Relaxed structures: Zn4Al3

One point defect at a time was put into Zn4Al3: Zn-on-Al antisite; Zn vacancy (next to 3 Al and 9 Zn); Al-on-Zn antisite (next to 3 Al and 9 Zn). The perfect cell has 28 atoms. Its lattice was held, and the atoms relaxed.

Zn4Al3 (P63/m), relaxed in PBEsol:
{"group": "P6_3/m", "cell": {"a": 7.324, "c": 4.601}, "sites": [["Al", "6h", 0.0468, 0.2423, 0.25], ["Zn", "2c", "1/3", "2/3", 0.25], ["Zn", "6h", 0.0966, 0.4812, 0.75]]}

A neutral Zn-on-Al antisite in Zn4Al3 (P63/m), 28-atom cell, relaxed in r2SCAN:
28
Lattice="7.3169 0 0 -3.6584 6.3366 0 0 0 9.2164" pbc="T T T"
Zn 3.156 0.628 1.152
Al 0.538 1.53 1.152
Zn 5.211 2.461 1.152
Zn 2.592 3.316 1.152
Zn -0.029 4.241 1.152
Zn -2.62 5.12 1.152
Al 2.058 6.045 1.152
Al 1.589 0.285 3.445
Zn 3.658 2.111 3.444
Zn 1.057 3.04 3.447
Zn -1.552 3.905 3.446
Al 3.127 4.808 3.447
Zn 0.5 5.733 3.449
Al 6.267 1.229 3.452
Zn 3.164 0.599 5.76
Al 0.547 1.507 5.76
Zn 5.223 2.427 5.76
Zn 2.61 3.283 5.76
Zn 0.007 4.216 5.76
Al -2.602 5.095 5.76
Al 2.072 6.023 5.76
Al 1.589 0.285 8.075
Al 6.267 1.229 8.068
Zn 3.658 2.111 8.076
Zn 1.057 3.04 8.074
Zn -1.552 3.905 8.074
Al 3.127 4.808 8.073
Zn 0.5 5.733 8.072

A neutral Zn-on-Al antisite in Zn4Al3 (P63/m), 28-atom cell, relaxed in PBEsol:
28
Lattice="7.324 0 0 -3.662 6.3428 0 0 0 9.2023" pbc="T T T"
Zn 3.165 0.63 1.15
Al 0.537 1.542 1.15
Zn 5.203 2.474 1.15
Zn 2.595 3.313 1.15
Zn -0.034 4.251 1.15
Zn -2.616 5.124 1.15
Al 2.056 6.049 1.15
Al 1.598 0.287 3.436
Al 6.267 1.235 3.447
Zn 3.66 2.11 3.439
Zn 1.059 3.052 3.439
Zn -1.547 3.906 3.436
Al 3.134 4.802 3.437
Zn 0.496 5.733 3.446
Zn 3.173 0.603 5.751
Al 0.548 1.517 5.751
Zn 5.221 2.434 5.751
Zn 2.613 3.277 5.751
Zn 0.006 4.219 5.751
Al -2.597 5.094 5.751
Al 2.068 6.023 5.751
Al 1.598 0.287 8.067
Al 6.267 1.235 8.056
Zn 3.66 2.11 8.064
Zn 1.059 3.052 8.063
Zn -1.547 3.906 8.067
Al 3.134 4.802 8.065
Zn 0.496 5.733 8.057

A neutral Zn vacancy (next to 3 Al and 9 Zn) in Zn4Al3 (P63/m), 28-atom cell, relaxed in r2SCAN:
{"group": "P-6", "cell": {"a": 7.317, "c": 9.216}, "sites": [["Al", "3j", 0.0499, 0.8054, 0], ["Al", "3k", 0.0476, 0.8055, 0.5], ["Al", "6l", 0.2418, 0.043, 0.2488], ["Zn", "1d", "1/3", "2/3", 0.5], ["Zn", "2i", "2/3", "1/3", 0.2534], ["Zn", "3j", 0.4838, 0.0921, 0], ["Zn", "3k", 0.4807, 0.093, 0.5], ["Zn", "6l", 0.1002, 0.6187, 0.2413]]}

A neutral Zn vacancy (next to 3 Al and 9 Zn) in Zn4Al3 (P63/m), 28-atom cell, relaxed in PBEsol:
{"group": "P-6", "cell": {"a": 7.324, "c": 9.202}, "sites": [["Al", "3j", 0.0539, 0.8056, 0], ["Al", "3k", 0.0489, 0.8052, 0.5], ["Al", "6l", 0.2433, 0.0451, 0.2489], ["Zn", "1d", "1/3", "2/3", 0.5], ["Zn", "2i", "2/3", "1/3", 0.2532], ["Zn", "3j", 0.4849, 0.0932, 0], ["Zn", "3k", 0.4819, 0.0936, 0.5], ["Zn", "6l", 0.1012, 0.6178, 0.2412]]}

A neutral Al-on-Zn antisite (next to 3 Al and 9 Zn) in Zn4Al3 (P63/m), 28-atom cell, relaxed in r2SCAN:
{"group": "P-6", "cell": {"a": 7.317, "c": 9.216}, "sites": [["Al", "1c", "1/3", "2/3", 0], ["Al", "3j", 0.0452, 0.806, 0], ["Al", "3k", 0.0465, 0.8058, 0.5], ["Al", "6l", 0.2413, 0.0457, 0.2505], ["Zn", "1d", "1/3", "2/3", 0.5], ["Zn", "2i", "2/3", "1/3", 0.2511], ["Zn", "3j", 0.4797, 0.0968, 0], ["Zn", "3k", 0.4799, 0.0962, 0.5], ["Zn", "6l", 0.0954, 0.6169, 0.2516]]}

A neutral Al-on-Zn antisite (next to 3 Al and 9 Zn) in Zn4Al3 (P63/m), 28-atom cell, relaxed in PBEsol:
{"group": "P-6", "cell": {"a": 7.324, "c": 9.202}, "sites": [["Al", "1c", "1/3", "2/3", 0], ["Al", "3j", 0.0443, 0.8047, 0], ["Al", "3k", 0.0468, 0.8051, 0.5], ["Al", "6l", 0.2426, 0.0456, 0.2505], ["Zn", "1d", "1/3", "2/3", 0.5], ["Zn", "2i", "2/3", "1/3", 0.2513], ["Zn", "3j", 0.4814, 0.0978, 0], ["Zn", "3k", 0.4815, 0.097, 0.5], ["Zn", "6l", 0.0959, 0.6164, 0.2522]]}
